Relaxed structures: Fe9Co7

A uniaxial stress strained Fe9Co7 along [110]. Positive strain is tensile. The atoms and the rest of the lattice relaxed, so that the only stress is the imposed one.

Fe9Co7 (Pm-3m), spin-polarized, relaxed in PBE (VASP):
{"group": "Pm-3m", "cell": {"a": 5.688}, "sites": [["Co", "1b", 0.5, 0.5, 0.5], ["Co", "3c", 0, 0.5, 0.5], ["Co", "3d", 0, 0, 0.5], ["Fe", "1a", 0, 0, 0], ["Fe", "8g", 0.2501, 0.2501, 0.2501]]}

Fe9Co7 (Pm-3m), -0.8% uniaxial strain along [110], spin-polarized, relaxed in PBE (VASP):
{"group": "Cmmm", "cell": {"a": 7.98, "b": 8.048, "c": 5.712}, "sites": [["Co", "2b", 0, 0.5, 0], ["Co", "2c", 0, 0.5, 0.5], ["Co", "2d", 0, 0, 0.5], ["Co", "4e", 0.25, 0.25, 0], ["Co", "4f", 0.25, 0.25, 0.5], ["Fe", "2a", 0, 0, 0], ["Fe", "8n", 0, 0.2501, 0.2501], ["Fe", "8o", 0.2499, 0.5, 0.2501]]}

Fe9Co7 (Pm-3m), -1.6% uniaxial strain along [110], spin-polarized, relaxed in PBE (VASP):
{"group": "Cmmm", "cell": {"a": 7.915, "b": 8.05, "c": 5.737}, "sites": [["Co", "2b", 0, 0.5, 0], ["Co", "2c", 0, 0.5, 0.5], ["Co", "2d", 0, 0, 0.5], ["Co", "4e", 0.25, 0.25, 0], ["Co", "4f", 0.25, 0.25, 0.5], ["Fe", "2a", 0, 0, 0], ["Fe", "8n", 0, 0.2501, 0.2501], ["Fe", "8o", 0.2499, 0.5, 0.2501]]}

Fe9Co7 (Pm-3m), -2.4% uniaxial strain along [110], spin-polarized, relaxed in PBE (VASP):
{"group": "Cmmm", "cell": {"a": 7.851, "b": 8.053, "c": 5.764}, "sites": [["Co", "2b", 0, 0.5, 0], ["Co", "2c", 0, 0.5, 0.5], ["Co", "2d", 0, 0, 0.5], ["Co", "4e", 0.25, 0.25, 0], ["Co", "4f", 0.25, 0.25, 0.5], ["Fe", "2a", 0, 0, 0], ["Fe", "8n", 0, 0.2501, 0.2501], ["Fe", "8o", 0.2499, 0.5, 0.2501]]}

Fe9Co7 (Pm-3m), -2.4% uniaxial strain along [110], other dimensions held, spin-polarized, relaxed in PBE (VASP):
{"group": "Cmmm", "cell": {"a": 7.851, "b": 8.044, "c": 5.688}, "sites": [["Co", "2b", 0, 0.5, 0], ["Co", "2c", 0, 0.5, 0.5], ["Co", "2d", 0, 0, 0.5], ["Co", "4e", 0.25, 0.25, 0], ["Co", "4f", 0.25, 0.25, 0.5], ["Fe", "2a", 0, 0, 0], ["Fe", "8n", 0, 0.2501, 0.2501], ["Fe", "8o", 0.2499, 0.5, 0.2501]]}
